Relaxed structures: HfNiGeSi

Biaxial strain was applied to HfNiGeSi in the (001) plane. Positive strain is tensile. Indices refer to the conventional cell of the ordered crystal (Pm). The atoms and the rest of the lattice relaxed, so that the only stress is the imposed one.

HfNiGeSi (Pm), relaxed in PBE (VASP):
{"group": "Pm", "cell": {"a": 6.128, "b": 3.068, "c": 6.738, "beta": 90.43}, "sites": [["Ge", "1a", 0.6838, 0, 0.0924], ["Ge", "1b", 0.8191, 0.5, 0.5023], ["Hf", "1a", 0.0073, 0, 0.8118], ["Hf", "1a", 0.4952, 0, 0.6885], ["Ni", "1b", 0.0135, 0.5, 0.1871], ["Ni", "1b", 0.4743, 0.5, 0.3172], ["Si", "1a", 0.1831, 0, 0.4073], ["Si", "1b", 0.3237, 0.5, 0.9934]]}

HfNiGeSi (Pm), -2.4% biaxial strain in the (001) plane, relaxed in PBE (VASP):
{"group": "Pm", "cell": {"a": 5.981, "b": 2.994, "c": 6.893, "beta": 90.58}, "sites": [["Ge", "1a", 0.6855, 0, 0.0899], ["Ge", "1b", 0.8188, 0.5, 0.4992], ["Hf", "1a", 0.0053, 0, 0.8083], ["Hf", "1a", 0.4954, 0, 0.6925], ["Ni", "1b", 0.014, 0.5, 0.188], ["Ni", "1b", 0.4742, 0.5, 0.3157], ["Si", "1a", 0.1827, 0, 0.411], ["Si", "1b", 0.324, 0.5, 0.9955]]}

HfNiGeSi (Pm), -1.2% biaxial strain in the (001) plane, relaxed in PBE (VASP):
{"group": "Pm", "cell": {"a": 6.054, "b": 3.031, "c": 6.815, "beta": 90.51}, "sites": [["Ge", "1a", 0.6847, 0, 0.0912], ["Ge", "1b", 0.819, 0.5, 0.5006], ["Hf", "1a", 0.0063, 0, 0.8101], ["Hf", "1a", 0.4954, 0, 0.6904], ["Ni", "1b", 0.0137, 0.5, 0.1875], ["Ni", "1b", 0.4742, 0.5, 0.3165], ["Si", "1a", 0.1828, 0, 0.4092], ["Si", "1b", 0.3239, 0.5, 0.9944]]}

HfNiGeSi (Pm), +1.2% biaxial strain in the (001) plane, relaxed in PBE (VASP):
{"group": "Pm", "cell": {"a": 6.201, "b": 3.104, "c": 6.661, "beta": 90.33}, "sites": [["Ge", "1a", 0.6832, 0, 0.0935], ["Ge", "1b", 0.8189, 0.5, 0.5044], ["Hf", "1a", 0.0084, 0, 0.8129], ["Hf", "1a", 0.4948, 0, 0.687], ["Ni", "1b", 0.013, 0.5, 0.1865], ["Ni", "1b", 0.4747, 0.5, 0.3181], ["Si", "1a", 0.1837, 0, 0.4051], ["Si", "1b", 0.3233, 0.5, 0.9925]]}

HfNiGeSi (Pm), +2.4% biaxial strain in the (001) plane, relaxed in PBE (VASP):
{"group": "Pm", "cell": {"a": 6.275, "b": 3.141, "c": 6.58, "beta": 90.2}, "sites": [["Ge", "1a", 0.6827, 0, 0.0948], ["Ge", "1b", 0.8186, 0.5, 0.5069], ["Hf", "1a", 0.0094, 0, 0.814], ["Hf", "1a", 0.4941, 0, 0.6855], ["Ni", "1b", 0.0123, 0.5, 0.1857], ["Ni", "1b", 0.4753, 0.5, 0.3192], ["Si", "1a", 0.1847, 0, 0.4022], ["Si", "1b", 0.3229, 0.5, 0.9917]]}

HfNiGeSi (Pm), +2.4% biaxial strain in the (001) plane, other dimensions held, relaxed in PBE (VASP):
{"group": "Pm", "cell": {"a": 6.275, "b": 3.141, "c": 6.738, "beta": 90.44}, "sites": [["Ge", "1a", 0.6838, 0, 0.094], ["Ge", "1b", 0.8172, 0.5, 0.5048], ["Hf", "1a", 0.0078, 0, 0.8131], ["Hf", "1a", 0.494, 0, 0.6868], ["Ni", "1b", 0.0162, 0.5, 0.189], ["Ni", "1b", 0.4738, 0.5, 0.3164], ["Si", "1a", 0.1853, 0, 0.4048], ["Si", "1b", 0.322, 0.5, 0.9911]]}
